Crystal record: Rh2Ni7Cu19 (P4mm)

The starting structure is that of PdCu3 (P4mm), with Pd replaced by Ni, and the Cu on one of its sites replaced by Rh.

Method
VASP relaxed the atoms and the lattice in PBE, with PBE PAW potentials (Ni_pv, Cu, Rh_pv), a 520 eV cutoff, Gaussian smearing of 0.1 eV and 7×7×1 k-points along the computed cell's own vectors. The spins are collinear and spin–orbit coupling is left out, so no moment has an orbital part. An atom's moment is the part within a sphere round it, so the atoms' moments needn't add up to the cell's. In a test, a search of spin orders like the one below ended with antiparallel spins for three in four known antiferromagnets, and with parallel ones for seven in eight ferromagnets.

Computing times, on virtual CPUs of a shared server
Method | k-points | Work | Runs | Total CPU time
PBE (VASP) | 7×7×1 | 1 cell of 28 atoms, relaxed | 3 | 5.5 h
A total includes any relaxation, mostly from another method's geometry, and further runs for band edges, spin states, other properties or references, whose cells and meshes can differ.

The PBE formation energy is against the pure elements, each relaxed by the same method, and has no fitted corrections. In a test on known compounds, such values lay typically 0.05 eV per atom from measured enthalpies, and over 0.18 in one case of ten.

Results
Property | Method and value
Net spin moment of the 28-atom cell | PBE gives 2.46 μB
Formation energy | PBE gives 0.029 eV/atom
Volume | PBE gives 11.84 Å³ per atom

In PBE the state given has parallel spins, and no gap or one of under 0.1 eV. Its spins started with sizes of 1.5 μB on Ni. The crystal was first relaxed from a start with parallel spins, and one other pattern of signs was then tried at that geometry. The first state is the one given. The other had no atom with a moment of 0.1 μB or more, with a net moment of 0.01 μB for this cell, and lay 12 meV per atom of Ni above it. An order that wasn't tried may lie lower. The relaxation kept the symmetry of the atoms and their starting spins. Any distortions of under 0.02 Å were then averaged out.

As the formation energy is positive, the crystal is unstable against its elements in this method.

Structure
The crystal is tetragonal (P4mm). Its 28-atom cell in POSCAR format:
Rh2Ni7Cu19
1.0
3.6472 0 0
0 3.6472 0
0 0 24.9302
Ni Cu Rh
7 19 2
Direct
0 0 0.4236
0 0 0.1406
0.5 0.5 0.7163
0.5 0.5 0.8591
0.5 0.5 0.566
0 0 0.9993
0 0 0.2823
0.5 0.5 0.9997
0.5 0.5 0.2821
0 0.5 0.9292
0 0 0.5643
0.5 0 0.9292
0.5 0 0.7885
0 0.5 0.3528
0.5 0 0.2115
0 0.5 0.4938
0.5 0 0.0701
0 0.5 0.0701
0 0 0.7178
0.5 0 0.3528
0 0.5 0.2115
0.5 0.5 0.1408
0 0 0.8588
0.5 0 0.4938
0 0.5 0.7885
0.5 0.5 0.4233
0 0.5 0.641
0.5 0 0.641

Spin moments in μB, in the same order of atoms:
PBE: 0.02 0.02 0.41 0.07 0.45 0.01 0.02 0.00 0.00 0.01 0.04 0.01 0.01 0.00 0.00 0.01 0.00 0.00 0.05 0.00 0.00 0.00 0.00 0.01 0.01 0.01 0.66 0.66